Relaxed structures: In5Ga2P7

In In5Ga2P7, one Ga atom in 6 (site 2 of 2) was replaced by Al, Ge or Ru. All runs used one cell of 42 atoms, in which the atoms and the lattice relaxed.

In5Ga2P7 (R3m), relaxed in r2SCAN+D3(BJ):
{"group": "R3m", "cell": {"a": 4.065, "c": 69.991}, "sites": [["Ga", "3a", 0, 0, 0.1411], ["Ga", "3a", 0, 0, 0.4307], ["In", "3a", 0, 0, 0.0017], ["In", "3a", 0, 0, 0.2858], ["In", "3a", 0, 0, 0.57], ["In", "3a", 0, 0, 0.7175], ["In", "3a", 0, 0, 0.8542], ["P", "3a", 0, 0, 0.0379], ["P", "3a", 0, 0, 0.1746], ["P", "3a", 0, 0, 0.322], ["P", "3a", 0, 0, 0.4644], ["P", "3a", 0, 0, 0.6062], ["P", "3a", 0, 0, 0.7539], ["P", "3a", 0, 0, 0.8904]]}

Al substituting for Ga (site 2 of 2) in In5Ga2P7 (R3m), 1 in 6, relaxed in r2SCAN:
42
Lattice="-0.0003 7.0748 -0.0038 -6.127 -3.5372 -0.0038 -2.0205 1.1665 23.4241" pbc="T T T"
P -6.127 1.179 0.788
P -2.042 1.179 0.792
P -4.085 4.717 0.788
In -6.123 1.177 3.335
In -2.039 1.177 3.339
In -4.081 4.714 3.335
P -6.124 -1.181 4.243
P -4.081 2.356 4.243
P -2.039 5.894 4.243
In -6.12 -1.183 6.79
In -4.078 2.354 6.79
In -2.036 5.892 6.79
P -4.078 -0.004 7.701
P -6.121 3.534 7.697
P -2.036 3.534 7.701
In -4.075 -0.006 10.248
In -6.117 3.532 10.244
In -2.033 3.532 10.248
P -6.118 1.174 11.15
P -2.033 1.174 11.153
P -4.075 4.711 11.152
Ga -6.114 1.172 13.504
Ga -2.03 1.172 13.508
Al -4.072 4.709 13.505
P -6.116 -1.185 14.214
P -4.073 2.349 14.213
P -2.029 5.89 14.213
Ga -6.112 -1.188 16.58
Ga -4.068 2.348 16.579
Ga -2.025 5.887 16.579
P -4.069 -0.007 17.292
P -6.113 3.527 17.288
P -2.024 3.527 17.292
In -4.065 -0.011 19.855
In -6.108 3.526 19.851
In -2.023 3.526 19.855
P -6.108 1.168 20.761
P -2.023 1.168 20.765
P -4.066 4.706 20.762
In -6.105 1.166 23.308
In -2.02 1.166 23.312
In -4.062 4.704 23.309

Al substituting for Ga (site 2 of 2) in In5Ga2P7 (R3m), 1 in 6, relaxed in PBEsol (doubtful: it relaxed to a cell whose proportions differ from the given one's by over 8%):
42
Lattice="-0.0002 7.0456 0.0001 -6.1018 -3.5227 0.0001 -2.0348 1.1748 23.3313" pbc="T T T"
P -6.102 1.175 0.794
P -2.034 1.174 0.794
P -4.068 4.697 0.794
In -6.102 1.174 3.328
In -2.034 1.174 3.328
In -4.068 4.697 3.328
P -6.102 -1.174 4.234
P -4.068 2.349 4.234
P -2.034 5.871 4.234
In -6.102 -1.174 6.767
In -4.068 2.349 6.768
In -2.034 5.871 6.768
P -4.068 0.001 7.672
P -6.102 3.523 7.672
P -2.034 3.523 7.672
In -4.068 0 10.205
In -6.102 3.523 10.205
In -2.035 3.523 10.205
P -6.102 1.175 11.106
P -2.034 1.175 11.105
P -4.068 4.697 11.109
Ga -6.102 1.175 13.461
Ga -2.035 1.175 13.461
Al -4.069 4.698 13.462
P -6.103 -1.173 14.156
P -4.069 2.348 14.156
P -2.034 5.872 14.156
Ga -6.105 -1.172 16.521
Ga -4.069 2.346 16.521
Ga -2.032 5.873 16.521
P -4.069 0 17.23
P -6.102 3.524 17.23
P -2.036 3.524 17.23
In -4.069 0 19.776
In -6.103 3.524 19.776
In -2.035 3.523 19.776
P -6.103 1.175 20.684
P -2.035 1.175 20.684
P -4.069 4.698 20.684
In -6.103 1.175 23.219
In -2.035 1.175 23.219
In -4.069 4.698 23.22

Al substituting for Ga (site 2 of 2) in In5Ga2P7 (R3m), 1 in 6, relaxed in r2SCAN+D3(BJ):
42
Lattice="0.0008 7.0429 -0.0003 -6.099 -3.5221 -0.0003 -2.031 1.1726 23.3355" pbc="T T T"
P -6.099 1.173 0.793
P -2.033 1.174 0.793
P -4.065 4.695 0.793
In -6.098 1.173 3.327
In -2.032 1.173 3.328
In -4.065 4.695 3.327
P -6.098 -1.175 4.234
P -4.065 2.347 4.234
P -2.032 5.869 4.234
In -6.098 -1.175 6.768
In -4.065 2.347 6.768
In -2.031 5.868 6.768
P -4.065 -0.001 7.674
P -6.098 3.52 7.674
P -2.032 3.521 7.674
In -4.065 -0.002 10.208
In -6.097 3.521 10.208
In -2.032 3.521 10.208
P -6.098 1.173 11.11
P -2.032 1.173 11.11
P -4.065 4.694 11.111
Ga -6.097 1.173 13.462
Ga -2.032 1.173 13.462
Al -4.064 4.694 13.46
P -6.099 -1.174 14.161
P -4.065 2.346 14.161
P -2.031 5.869 14.161
Ga -6.103 -1.172 16.523
Ga -4.064 2.34 16.524
Ga -2.025 5.871 16.524
P -4.065 -0.007 17.23
P -6.092 3.523 17.23
P -2.036 3.523 17.23
In -4.064 -0.002 19.778
In -6.096 3.52 19.778
In -2.031 3.52 19.778
P -6.097 1.172 20.688
P -2.031 1.173 20.688
P -4.064 4.694 20.686
In -6.097 1.172 23.222
In -2.031 1.173 23.222
In -4.063 4.694 23.222

Ge substituting for Ga (site 2 of 2) in In5Ga2P7 (R3m), 1 in 6, spin-polarized, relaxed in r2SCAN:
42
Lattice="0.0001 7.1075 0.0001 -6.1553 -3.5538 0.0001 -2.0524 1.1849 23.3299" pbc="T T T"
P -6.154 1.185 0.782
P -2.052 1.183 0.782
P -4.105 4.739 0.786
In -6.155 1.185 3.329
In -2.052 1.184 3.329
In -4.104 4.739 3.335
P -6.158 -1.183 4.231
P -4.103 2.367 4.231
P -2.05 5.924 4.231
In -6.16 -1.182 6.778
In -4.104 2.364 6.777
In -2.048 5.925 6.777
P -4.104 -0.008 7.679
P -6.148 3.558 7.679
P -2.059 3.558 7.679
In -4.104 -0.001 10.226
In -6.154 3.555 10.226
In -2.053 3.555 10.226
P -6.156 1.185 11.095
P -2.052 1.185 11.095
P -4.104 4.739 11.163
Ga -6.155 1.185 13.445
Ga -2.052 1.185 13.444
Ge -4.104 4.739 13.546
P -6.229 -1.142 14.147
P -4.104 2.285 14.146
P -1.979 5.966 14.146
Ga -6.164 -1.179 16.521
Ga -4.104 2.36 16.521
Ga -2.044 5.928 16.521
P -4.104 -0.007 17.205
P -6.15 3.557 17.205
P -2.059 3.558 17.205
In -4.104 -0.003 19.767
In -6.153 3.555 19.767
In -2.055 3.556 19.767
P -6.156 1.185 20.664
P -2.052 1.185 20.664
P -4.104 4.739 20.672
In -6.156 1.184 23.212
In -2.052 1.185 23.212
In -4.105 4.739 23.219

Ge substituting for Ga (site 2 of 2) in In5Ga2P7 (R3m), 1 in 6, spin-polarized, relaxed in PBEsol (doubtful: it relaxed to a cell whose proportions differ from the given one's by over 8%):
42
Lattice="0.0002 7.0716 0.0004 -6.1241 -3.536 0.0004 -2.0436 1.1799 23.2428" pbc="T T T"
P -6.123 1.179 0.78
P -2.041 1.177 0.78
P -4.084 4.715 0.785
In -6.123 1.179 3.315
In -2.041 1.178 3.315
In -4.083 4.715 3.323
P -6.126 -1.177 4.216
P -4.082 2.355 4.215
P -2.039 5.894 4.215
In -4.083 2.352 6.75
In -2.037 5.896 6.75
In -6.129 -1.176 6.75
P -4.083 -0.008 7.649
P -6.117 3.54 7.649
P -2.049 3.54 7.649
In -4.084 -0.002 10.184
In -6.123 3.538 10.184
In -2.045 3.538 10.184
P -2.043 1.179 11.05
P -6.125 1.179 11.05
P -4.084 4.715 11.119
Ga -6.126 1.18 13.392
Ga -2.043 1.18 13.392
Ge -4.084 4.715 13.498
P -6.193 -1.139 14.095
P -4.085 2.281 14.096
P -1.977 5.933 14.096
Ga -6.132 -1.174 16.467
Ga -4.084 2.349 16.467
Ga -2.035 5.898 16.467
P -4.084 -0.006 17.142
P -6.12 3.539 17.143
P -2.048 3.54 17.143
In -4.085 -0.002 19.694
In -6.123 3.538 19.695
In -2.046 3.538 19.694
P -6.126 1.179 20.589
P -2.043 1.18 20.588
P -4.085 4.716 20.597
In -6.127 1.179 23.126
In -2.043 1.181 23.125
In -4.086 4.716 23.132

Ge substituting for Ga (site 2 of 2) in In5Ga2P7 (R3m), 1 in 6, spin-polarized, relaxed in r2SCAN+D3(BJ):
42
Lattice="0 7.0747 0.0002 -6.1269 -3.5373 0.0002 -2.0434 1.1798 23.2227" pbc="T T T"
P -6.126 1.18 0.777
P -2.042 1.178 0.777
P -4.086 4.717 0.782
In -6.126 1.179 3.312
In -2.042 1.178 3.312
In -4.085 4.717 3.32
P -6.129 -1.178 4.213
P -4.084 2.356 4.213
P -2.04 5.896 4.213
In -6.132 -1.176 6.748
In -4.085 2.353 6.748
In -2.038 5.899 6.748
P -4.085 -0.009 7.647
P -6.119 3.542 7.647
P -2.05 3.542 7.647
In -4.085 -0.003 10.182
In -6.124 3.539 10.182
In -2.046 3.539 10.182
P -6.127 1.179 11.046
P -2.043 1.179 11.046
P -4.085 4.717 11.122
Ga -6.128 1.179 13.386
Ga -2.043 1.18 13.386
Ge -4.085 4.717 13.494
P -6.198 -1.138 14.081
P -4.085 2.277 14.081
P -1.973 5.937 14.081
Ga -6.136 -1.174 16.445
Ga -4.085 2.349 16.445
Ga -2.035 5.901 16.445
P -4.085 -0.006 17.121
P -6.122 3.541 17.121
P -2.049 3.541 17.121
In -4.085 -0.002 19.671
In -6.125 3.539 19.671
In -2.046 3.54 19.671
P -6.128 1.179 20.566
P -2.043 1.18 20.566
P -4.086 4.717 20.574
In -6.128 1.179 23.103
In -2.043 1.18 23.102
In -4.087 4.718 23.109

Ru substituting for Ga (site 2 of 2) in In5Ga2P7 (R3m), 1 in 6, spin-polarized, relaxed in r2SCAN:
42
Lattice="-0.0014 7.0733 -0.0005 -6.1264 -3.5355 -0.0005 -2.0395 1.1775 23.3331" pbc="T T T"
P -6.129 1.178 0.785
P -2.042 1.182 0.786
P -4.083 4.715 0.791
In -6.128 1.179 3.33
In -2.042 1.181 3.331
In -4.084 4.715 3.338
P -6.128 -1.177 4.243
P -4.086 2.355 4.243
P -2.04 5.897 4.243
In -6.131 -1.175 6.789
In -4.084 2.352 6.789
In -2.038 5.897 6.789
P -4.084 -0.01 7.698
P -6.118 3.543 7.698
P -2.051 3.542 7.698
In -4.086 -0.006 10.248
In -6.123 3.542 10.247
In -2.049 3.541 10.249
P -6.127 1.181 11.123
P -2.043 1.179 11.124
P -4.086 4.717 11.255
Ga -6.126 1.181 13.474
Ga -2.043 1.178 13.475
Ru -4.084 4.716 13.49
P -6.036 -1.23 14.101
P -4.079 2.464 14.105
P -2.132 5.837 14.105
Ga -6.104 -1.191 16.48
Ga -4.081 2.38 16.482
Ga -2.06 5.88 16.482
P -4.082 0.012 17.196
P -6.136 3.529 17.196
P -2.027 3.528 17.198
In -4.082 0.007 19.754
In -6.131 3.532 19.754
In -2.033 3.531 19.756
P -6.124 1.178 20.672
P -2.039 1.177 20.673
P -4.082 4.714 20.652
In -6.124 1.177 23.216
In -2.038 1.178 23.216
In -4.084 4.715 23.201

Ru substituting for Ga (site 2 of 2) in In5Ga2P7 (R3m), 1 in 6, spin-polarized, relaxed in PBEsol (doubtful: it relaxed to a cell whose proportions differ from the given one's by over 8%):
42
Lattice="-0.0004 7.0416 -0.0003 -6.0984 -3.5204 -0.0003 -2.0314 1.1728 23.2242" pbc="T T T"
P -6.102 1.172 0.78
P -2.033 1.177 0.78
P -4.063 4.693 0.786
In -6.1 1.173 3.313
In -2.033 1.176 3.313
In -4.064 4.693 3.322
P -6.099 -1.173 4.222
P -4.067 2.343 4.222
P -2.03 5.871 4.222
In -6.102 -1.171 6.756
In -4.065 2.341 6.756
In -2.028 5.871 6.756
P -4.065 -0.011 7.663
P -6.089 3.526 7.662
P -2.041 3.526 7.662
In -4.066 -0.004 10.201
In -6.095 3.524 10.201
In -2.038 3.524 10.201
P -6.099 1.174 11.082
P -2.033 1.174 11.082
P -4.066 4.695 11.209
Ga -6.098 1.174 13.431
Ga -2.033 1.173 13.431
Ru -4.065 4.694 13.424
P -5.988 -1.237 14.031
P -4.064 2.476 14.033
P -2.143 5.802 14.033
Ga -6.073 -1.188 16.406
Ga -4.064 2.374 16.407
Ga -2.055 5.853 16.407
P -4.064 0.016 17.114
P -6.112 3.512 17.113
P -2.017 3.512 17.114
In -4.064 0.009 19.659
In -6.106 3.516 19.659
In -2.023 3.515 19.659
P -6.097 1.173 20.575
P -2.031 1.173 20.576
P -4.064 4.694 20.55
In -6.097 1.172 23.106
In -2.03 1.173 23.107
In -4.066 4.694 23.087

Ru substituting for Ga (site 2 of 2) in In5Ga2P7 (R3m), 1 in 6, spin-polarized, relaxed in r2SCAN+D3(BJ):
42
Lattice="-0.0018 7.0391 -0.0006 -6.097 -3.5179 -0.0006 -2.0292 1.1716 23.2305" pbc="T T T"
P -6.1 1.173 0.781
P -2.032 1.177 0.782
P -4.064 4.692 0.787
In -6.099 1.174 3.314
In -2.033 1.175 3.315
In -4.065 4.693 3.323
P -6.098 -1.171 4.225
P -4.066 2.343 4.225
P -2.031 5.869 4.225
In -6.102 -1.169 6.759
In -4.065 2.341 6.76
In -2.028 5.869 6.76
P -4.064 -0.01 7.667
P -6.088 3.526 7.667
P -2.041 3.524 7.667
In -4.067 -0.005 10.204
In -6.094 3.525 10.203
In -2.04 3.524 10.205
P -6.098 1.176 11.079
P -2.034 1.173 11.08
P -4.067 4.694 11.205
Ga -6.096 1.176 13.421
Ga -2.033 1.172 13.422
Ru -4.065 4.693 13.434
P -6.012 -1.221 14.039
P -4.059 2.448 14.043
P -2.117 5.81 14.043
Ga -6.075 -1.185 16.407
Ga -4.061 2.367 16.41
Ga -2.049 5.852 16.41
P -4.061 0.012 17.116
P -6.106 3.512 17.115
P -2.017 3.511 17.118
In -4.062 0.007 19.662
In -6.102 3.515 19.662
In -2.023 3.514 19.664
P -6.094 1.173 20.579
P -2.029 1.171 20.58
P -4.063 4.692 20.559
In -6.094 1.171 23.111
In -2.028 1.172 23.112
In -4.064 4.692 23.095
